Relaxed structures: ZrTiO4

Biaxial strain was applied to ZrTiO4 in the (010) plane. Positive strain is tensile. Indices refer to the conventional cell of the ordered crystal (Cm). The atoms and the rest of the lattice relaxed, so that the only stress is the imposed one.

ZrTiO4 (Cm), relaxed in PBEsol (Quantum ESPRESSO):
{"group": "Cm", "cell": {"a": 12.687, "b": 3.859, "c": 6.784, "beta": 106.79}, "sites": [["O", "2a", 0.0677, 0, 0.378], ["O", "2a", 0.133, 0.5, 0.7137], ["O", "2a", 0.1372, 0, 0.0037], ["O", "2a", 0.2322, 0.5, 0.3449], ["O", "2a", 0.254, 0, 0.6494], ["O", "2a", 0.3508, 0, 0.2993], ["O", "2a", 0.3784, 0.5, 0.9944], ["O", "2a", 0.4505, 0.5, 0.6315], ["Ti", "2a", 0.1023, 0, 0.7131], ["Ti", "2a", 0.1904, 0, 0.2759], ["Zr", "2a", 0.3028, 0.5, 0.7059], ["Zr", "2a", 0.4007, 0.5, 0.2902]]}

ZrTiO4 (Cm), -2.4% biaxial strain in the (010) plane, relaxed in PBEsol (Quantum ESPRESSO):
{"group": "Cm", "cell": {"a": 12.383, "b": 3.931, "c": 6.621, "beta": 106.79}, "sites": [["O", "2a", 0.0683, 0, 0.3822], ["O", "2a", 0.1289, 0.5, 0.7143], ["O", "2a", 0.1382, 0, 0.0043], ["O", "2a", 0.2301, 0.5, 0.3422], ["O", "2a", 0.2562, 0, 0.6511], ["O", "2a", 0.3537, 0, 0.2987], ["O", "2a", 0.3859, 0.5, 0.9927], ["O", "2a", 0.4479, 0.5, 0.6302], ["Ti", "2a", 0.1012, 0, 0.7104], ["Ti", "2a", 0.1932, 0, 0.2802], ["Zr", "2a", 0.298, 0.5, 0.7051], ["Zr", "2a", 0.3984, 0.5, 0.2886]]}

ZrTiO4 (Cm), -1.2% biaxial strain in the (010) plane, relaxed in PBEsol (Quantum ESPRESSO):
{"group": "Cm", "cell": {"a": 12.535, "b": 3.895, "c": 6.703, "beta": 106.79}, "sites": [["O", "2a", 0.0681, 0, 0.3805], ["O", "2a", 0.1311, 0.5, 0.7139], ["O", "2a", 0.1376, 0, 0.0038], ["O", "2a", 0.2312, 0.5, 0.3436], ["O", "2a", 0.2551, 0, 0.65], ["O", "2a", 0.3521, 0, 0.2991], ["O", "2a", 0.3819, 0.5, 0.9938], ["O", "2a", 0.4493, 0.5, 0.631], ["Ti", "2a", 0.1018, 0, 0.7114], ["Ti", "2a", 0.1917, 0, 0.2778], ["Zr", "2a", 0.3004, 0.5, 0.7054], ["Zr", "2a", 0.3996, 0.5, 0.2897]]}

ZrTiO4 (Cm), +1.2% biaxial strain in the (010) plane, relaxed in PBEsol (Quantum ESPRESSO):
{"group": "Cm", "cell": {"a": 12.839, "b": 3.822, "c": 6.865, "beta": 106.79}, "sites": [["O", "2a", 0.0673, 0, 0.3741], ["O", "2a", 0.1346, 0.5, 0.714], ["O", "2a", 0.1368, 0, 0.0038], ["O", "2a", 0.2329, 0.5, 0.3461], ["O", "2a", 0.253, 0, 0.6493], ["O", "2a", 0.3499, 0, 0.2992], ["O", "2a", 0.3755, 0.5, 0.9945], ["O", "2a", 0.4515, 0.5, 0.6318], ["Ti", "2a", 0.1025, 0, 0.7161], ["Ti", "2a", 0.1892, 0, 0.2745], ["Zr", "2a", 0.3049, 0.5, 0.7067], ["Zr", "2a", 0.4018, 0.5, 0.2899]]}

ZrTiO4 (Cm), +2.4% biaxial strain in the (010) plane, relaxed in PBEsol (Quantum ESPRESSO):
{"group": "Cm", "cell": {"a": 12.992, "b": 3.786, "c": 6.947, "beta": 106.79}, "sites": [["O", "2a", 0.0665, 0, 0.3676], ["O", "2a", 0.1358, 0.5, 0.7146], ["O", "2a", 0.1366, 0, 0.0043], ["O", "2a", 0.2334, 0.5, 0.3473], ["O", "2a", 0.252, 0, 0.6494], ["O", "2a", 0.3494, 0, 0.2991], ["O", "2a", 0.3731, 0.5, 0.994], ["O", "2a", 0.4526, 0.5, 0.6321], ["Ti", "2a", 0.1027, 0, 0.7212], ["Ti", "2a", 0.1882, 0, 0.274], ["Zr", "2a", 0.3069, 0.5, 0.7074], ["Zr", "2a", 0.403, 0.5, 0.2889]]}

ZrTiO4 (Cm), +2.4% biaxial strain in the (010) plane, other dimensions held, relaxed in PBEsol (Quantum ESPRESSO):
{"group": "Cm", "cell": {"a": 12.992, "b": 3.859, "c": 6.947, "beta": 106.79}, "sites": [["O", "2a", 0.0668, 0, 0.3667], ["O", "2a", 0.1352, 0.5, 0.7133], ["O", "2a", 0.1383, 0, 0.0043], ["O", "2a", 0.2343, 0.5, 0.3468], ["O", "2a", 0.2526, 0, 0.6514], ["O", "2a", 0.3505, 0, 0.3001], ["O", "2a", 0.3707, 0.5, 0.994], ["O", "2a", 0.4528, 0.5, 0.6329], ["Ti", "2a", 0.1029, 0, 0.7199], ["Ti", "2a", 0.1895, 0, 0.2743], ["Zr", "2a", 0.3045, 0.5, 0.7067], ["Zr", "2a", 0.4019, 0.5, 0.2895]]}
